Relaxed structures: GeSi2N4

One point defect at a time was put into GeSi2N4: N vacancy (site 2 of 4); Si vacancy (site 2 of 2). The perfect cell has 28 atoms. Its lattice was held, and the atoms relaxed.

A neutral N vacancy (site 2 of 4) in GeSi2N4 (P21/m), 28-atom cell, spin-polarized, relaxed in PBE (VASP):
27
Lattice="0 -5.9662 0 7.7883 0 0.0145 -3.8816 2.9831 6.7878" pbc="T T T"
N 5.372 -5.22 0.137
N 5.388 -2.237 0.131
Ge 5.333 -3.724 1.185
Ge 5.333 -0.75 1.185
Si 2.25 -3.725 1.602
Si 2.25 -0.75 1.602
N 1.422 -2.237 2.064
N 1.43 0.746 2.054
N -0.98 -3.731 2.309
N 3.857 -3.728 2.312
N -0.98 -0.744 2.309
N 3.857 -0.746 2.312
Si -0.173 -2.237 2.789
Si -0.162 0.746 2.771
Si 4.099 -3.713 4.04
Si 4.099 -0.761 4.04
N 0.078 -2.237 4.507
N 4.91 -2.237 4.517
N 0.032 0.746 4.488
N 2.497 -3.741 4.761
N 2.497 -0.733 4.761
Si 1.669 -2.237 5.198
Si 1.621 0.746 5.185
Ge -1.602 0.746 5.492
Ge -1.4 -2.237 5.639
N -1.446 -0.723 6.667
N -1.446 2.215 6.667

A neutral Si vacancy (site 2 of 2) in GeSi2N4 (P21/m), 28-atom cell, spin-polarized, relaxed in PBE (VASP):
27
Lattice="0 -5.9662 0 7.7883 0 0.0145 -3.8816 2.9831 6.7878" pbc="T T T"
N 5.426 -5.213 0.14
N 5.426 -2.245 0.14
Ge 5.382 -3.729 1.206
Ge 5.352 -0.746 1.171
Si 2.23 -0.746 1.587
Si 2.228 -3.729 1.668
N 1.416 -2.226 2.067
N 1.416 0.734 2.067
N 3.862 -3.729 2.232
N -0.939 -3.729 2.323
N -0.961 -0.746 2.285
N 3.84 -0.746 2.266
Si -0.176 -2.227 2.799
Si -0.176 0.735 2.799
Si 4.023 -0.746 4.01
N 0.053 -2.195 4.52
N 4.919 -2.103 4.512
N 4.919 0.612 4.512
N 0.053 0.703 4.52
N 2.345 -3.729 4.684
N 2.447 -0.746 4.719
Si 1.673 -2.247 5.186
Si 1.673 0.755 5.186
Ge -1.449 -2.223 5.612
Ge -1.449 0.732 5.612
N -1.453 -0.746 6.724
N -1.472 2.237 6.654
